Relaxed structures: WMoSe2Te2

In a sheet of WMoSe2Te2, every W atom was replaced by Ti, V or Nb. Each began in the structure of WMoSe2Te2, and the atoms and the in-plane lattice relaxed within its symmetry.

A sheet of WMoSe2Te2, relaxed in PBEsol (Quantum ESPRESSO):
6
Lattice="3.3283 0 0 0 6.0657 0 0 0 16.9522" pbc="T T F"
Se 0 4.471 6.517
Te 1.664 1.482 6.752
W 1.664 3.836 8.275
Mo 0 0.017 8.455
Se 0 2.382 9.638
Te 1.664 5.446 10.473

A sheet of WMoSe2Te2, relaxed in PBE (CP2K):
6
Lattice="3.3862 0 0 0 6.1522 0 0 0 16.9522" pbc="T T F"
Se 0 4.524 6.509
Te 1.693 1.503 6.736
W 1.693 3.893 8.275
Mo 0 0.013 8.457
Se 0 2.431 9.643
Te 1.693 5.52 10.489

A sheet of TiMoSe2Te2, unstable to distortion according to a learned potential, relaxed in PBEsol (Quantum ESPRESSO) (doubtful):
6
Lattice="3.4449 0 0 0 5.9537 0 0 0 16.923" pbc="T T F"
Te 1.722 1.407 6.464
Se 0 4.351 6.754
Mo 0 0.404 8.327
Ti 1.722 3.381 8.327
Se 0 2.41 9.9
Te 1.722 5.354 10.189

A sheet of TiMoSe2Te2, unstable to distortion according to a learned potential, relaxed in PBE (CP2K):
6
Lattice="3.5207 0 0 0 6.0986 0 0 0 16.923" pbc="T T F"
Te 1.76 1.436 6.456
Se 0 4.46 6.757
Mo 0 0.414 8.327
Ti 1.76 3.463 8.327
Se 0 2.467 9.896
Te 1.76 5.49 10.197

A sheet of VMoSe2Te2, relaxed in PBEsol (Quantum ESPRESSO):
6
Lattice="3.2694 0 0 0 6.0683 0 0 0 16.9019" pbc="T T F"
Se 0 4.464 6.555
Te 1.635 1.521 6.716
V 1.635 3.835 8.276
Mo 0 0.031 8.421
Se 0 2.395 9.497
Te 1.635 5.395 10.436

A sheet of VMoSe2Te2, relaxed in PBE (CP2K):
6
Lattice="3.3448 0 0 0 6.1787 0 0 0 16.9019" pbc="T T F"
Se 0 4.545 6.549
Te 1.672 1.538 6.704
V 1.672 3.897 8.273
Mo 0 0.033 8.425
Se 0 2.445 9.502
Te 1.672 5.504 10.446

A sheet of NbMoSe2Te2, relaxed in PBEsol (Quantum ESPRESSO):
6
Lattice="3.328 0 0 0 6.2205 0 0 0 16.9863" pbc="T T F"
Se 0 4.638 6.52
Te 1.664 1.487 6.717
Nb 1.664 3.907 8.323
Mo 0 0.042 8.449
Se 0 2.379 9.631
Te 1.664 5.63 10.496

A sheet of NbMoSe2Te2, relaxed in PBE (CP2K):
6
Lattice="3.405 0 0 0 6.3388 0 0 0 16.9863" pbc="T T F"
Se 0 4.714 6.515
Te 1.702 1.511 6.711
Nb 1.702 3.982 8.322
Mo 0 0.043 8.454
Se 0 2.431 9.627
Te 1.702 5.746 10.507

A sheet of TiMoSe2Te2, held on the lattice of WMoSe2Te2, relaxed in PBEsol (Quantum ESPRESSO):
6
Lattice="3.3296 0 0 0 6.0679 0 0 0 16.9522" pbc="T T F"
Te 1.665 1.454 6.467
Se 0 4.467 6.769
Mo 0 0.412 8.351
Ti 1.665 3.445 8.351
Se 0 2.425 9.934
Te 1.665 5.437 10.236

A sheet of TiMoSe2Te2, held on the lattice of WMoSe2Te2, relaxed in PBE (CP2K):
6
Lattice="3.3874 0 0 0 6.1546 0 0 0 16.9522" pbc="T T F"
Te 1.694 1.469 6.45
Se 0 4.527 6.76
Mo 0 0.418 8.351
Ti 1.694 3.495 8.351
Se 0 2.462 9.943
Te 1.694 5.52 10.253
